Tetragonal InBiV2O8 from first principles

InBiV2O8 was built from BiVO4 (C2/c) by making a 1 + 1 superlattice of Bi and In (001) planes.

How was it computed?
We optimised the atoms and lattice with plane-wave r2SCAN in VASP, keeping the symmetry. We then ran the hybrid HSE06 (VASP) on the result. For comparison we relaxed it with PBEsol (GPAW).

Computing times, on virtual CPUs of a shared Intel Xeon server
Method | k-points | One run
r2SCAN (VASP) | 5×5×5 | not given
PBEsol (GPAW) | 5×5×5 | 5.3 min on 2 CPUs
mBJ (VASP) | 5×5×5 | not given
MS0 (VASP) | 5×5×5 | not given
HSE06 (VASP) | 3×3×3 | not given
sX-LDA (VASP) | 3×3×3 | not given
HSE06+BSE (VASP) | 6×6×6 | not given
One run is the wall time to compute the 12-atom cell from scratch, at fixed geometry with those k-points, plus any analysis of its bands, orbitals and charges, which differs between methods. The time of a method with +BSE in its name includes its semilocal bands and screening, but not the run whose gap it borrows.

Spin-orbit coupling is left out of the properties listed below, though the crystal holds Bi. Optical values are for the mean permittivity over polarisations, from direct transitions, broadened by 0.1 eV or more, and lack excitons, local fields and phonons. They have a k-mesh of their own (8×8×8), which can leave them a few per cent off. For HSE06 they come from the transitions of r2SCAN, all moved by the difference between the direct gaps, which can jump by a few tenths of an eV where that gap changes its k-point or its bands. The onset of absorption is not the band gap. In tests on known crystals, it was typically 23% too low in PBEsol and 8% too low in r2SCAN, but 9% too high with the hybrid HSE06. In tests on transparent crystals, the index at 589 nm was typically 11% too high in PBEsol and 6% too high in r2SCAN, and 3 or 4% off with the hybrid HSE06.

Where are the atoms?
The crystal is tetragonal (I-4). Its primitive cell in fractional coordinates:
a, b, c = 5.021, 5.021, 6.666 Å; α, β, γ = 67.87°, 112.13°, 90°
O 0.4317 0.7061 0.5828
O 0.5429 0.3032 0.4025
O 0.1511 0.2111 0.5828
O 0.8595 0.7944 0.4025
O 0.7111 0.9317 0.9172
O 0.2944 0.0429 0.0975
O 0.2061 0.6511 0.9172
O 0.8032 0.3595 0.0975
V 0.625 0.125 0.25
V 0.375 0.875 0.75
In 0.125 0.625 0.25
Bi 0.875 0.375 0.75

What does the calculation predict?
Property | r2SCAN | HSE06 | PBEsol
Band gap (eV) | 1.88 | 2.73 | 1.47
Formation energy (eV/atom) | −2.191 | n/a | −1.974
Volume per atom (Å³) | 11.85 | n/a | 11.71
Onset of strong absorption (10 per μm), in eV | 2.57 | 3.58 | 2.21
Reflectance at 589 nm (%) | 22.9 | 18.2 | 28.6
Refractive index at 589 nm | 2.84 | 2.49 | 3.29

In r2SCAN the gap is indirect; the valence edge is mainly O p; the conduction edge is mainly V d. Excitons were added by the Bethe-Salpeter equation (HSE06+BSE, in VASP), on r2SCAN bands moved rigidly to the gap of HSE06. In tests, such excitons' binding energies lay 10 to 90% above those of published calculations. The ions are held still. In a polar crystal their screening weakens the real binding, at times severalfold if it is well under 1 eV. The equation's k-mesh and limited bands can put its refractive index 5% off, or 10% near the absorption edge. HSE06's gap is often 1 to 3 eV too narrow in a wide-gap crystal, and about 1 eV in a thin film, which puts the excitons too low by as much, and an index up to 15% too high. In HSE06+BSE, the lowest direct exciton's binding energy is 0.70 eV, the lowest bright exciton's energy is 2.83 eV, the onset of strong absorption is 2.78 eV and the mean refractive index at 589 nm is 2.67. The binding energy counts from the smallest direct gap, and that exciton is dark or weak.

What is known of its stability?
At 0 K, the machine-learned potential SevenNet-0+D3(BJ) finds no imaginary vibration in a supercell of 48 atoms.